Relaxed structures: BaTi3O6

In BaTi3O6, every Ba atom was replaced by Ca or Sr. Each began in the structure of BaTi3O6, and the atoms and the lattice relaxed within its symmetry.

CaTi3O6 (P4/mmm), held on the lattice of BaTi3O6, spin-polarized, relaxed in PBEsol (VASP):
{"group": "P4/mmm", "cell": {"a": 3.921, "c": 7.638}, "sites": [["Ca", "1d", 0.5, 0.5, 0.5], ["O", "1a", 0, 0, 0], ["O", "1b", 0, 0, 0.5], ["O", "4i", 0, 0.5, 0.2399], ["Ti", "1c", 0.5, 0.5, 0], ["Ti", "2g", 0, 0, 0.2461]]}
